Relaxed structures: In2GaAs2Sb

One point defect at a time was put into In2GaAs2Sb: As-on-Ga antisite; Sb vacancy. The perfect cell has 24 atoms. Its lattice was held, and the atoms relaxed.

A neutral As-on-Ga antisite in In2GaAs2Sb (P3m1), 24-atom cell, relaxed in r2SCAN (VASP):
{"group": "P3m1", "cell": {"a": 8.652, "c": 10.665}, "sites": [["As", "1a", 0, 0, 0.0648], ["As", "1b", "1/3", "2/3", 0.6714], ["As", "1c", "2/3", "1/3", 0.0044], ["As", "3d", 0.1749, 0.3499, 0.0059], ["As", "3d", 0.3317, 0.1658, 0.6734], ["Ga", "3d", 0.0016, 0.5008, 0.0714], ["In", "1b", "1/3", "2/3", 0.426], ["In", "1c", "2/3", "1/3", 0.7553], ["In", "3d", 0.1676, 0.3351, 0.7571], ["In", "3d", 0.3353, 0.1676, 0.4262], ["Sb", "1a", 0, 0, 0.3178], ["Sb", "3d", 0.0006, 0.5003, 0.3195]]}

A neutral As-on-Ga antisite in In2GaAs2Sb (P3m1), 24-atom cell, relaxed in PBEsol (VASP):
{"group": "P3m1", "cell": {"a": 8.617, "c": 10.633}, "sites": [["As", "1a", 0, 0, 0.0644], ["As", "1b", "1/3", "2/3", 0.6727], ["As", "1c", "2/3", "1/3", 0.0048], ["As", "3d", 0.1744, 0.3488, 0.0062], ["As", "3d", 0.3318, 0.1659, 0.6732], ["Ga", "3d", 0.0011, 0.5006, 0.0705], ["In", "1b", "1/3", "2/3", 0.4275], ["In", "1c", "2/3", "1/3", 0.7556], ["In", "3d", 0.1673, 0.3346, 0.7574], ["In", "3d", 0.3356, 0.1678, 0.4262], ["Sb", "1a", 0, 0, 0.3176], ["Sb", "3d", 0.0014, 0.5007, 0.3189]]}

A neutral Sb vacancy in In2GaAs2Sb (P3m1), 24-atom cell, relaxed in r2SCAN (VASP):
{"group": "P3m1", "cell": {"a": 8.652, "c": 10.665}, "sites": [["As", "1b", "1/3", "2/3", 0.6719], ["As", "1c", "2/3", "1/3", 0.9996], ["As", "3d", 0.1681, 0.3362, 0.0111], ["As", "3d", 0.3282, 0.1641, 0.6693], ["Ga", "1a", 0, 0, 0.0342], ["Ga", "3d", 0.5044, 0.0088, 0.0821], ["In", "1b", "1/3", "2/3", 0.4178], ["In", "1c", "2/3", "1/3", 0.7443], ["In", "3d", 0.1667, 0.3333, 0.7578], ["In", "3d", 0.2673, 0.1337, 0.4191], ["Sb", "3d", 0.5074, 0.0148, 0.3315]]}

A neutral Sb vacancy in In2GaAs2Sb (P3m1), 24-atom cell, relaxed in PBEsol (VASP):
{"group": "P3m1", "cell": {"a": 8.617, "c": 10.633}, "sites": [["As", "1a", 0, 0, 0.9986], ["As", "1c", "2/3", "1/3", 0.6708], ["As", "3d", 0.1696, 0.3391, 0.6684], ["As", "3d", 0.502, 0.004, 0.0118], ["Ga", "1b", "1/3", "2/3", 0.0353], ["Ga", "3d", 0.3243, 0.1621, 0.0825], ["In", "1a", 0, 0, 0.743], ["In", "1c", "2/3", "1/3", 0.4163], ["In", "3d", 0.2019, 0.4039, 0.4185], ["In", "3d", 0.5001, 0.0001, 0.7585], ["Sb", "3d", 0.3157, 0.1579, 0.3325]]}
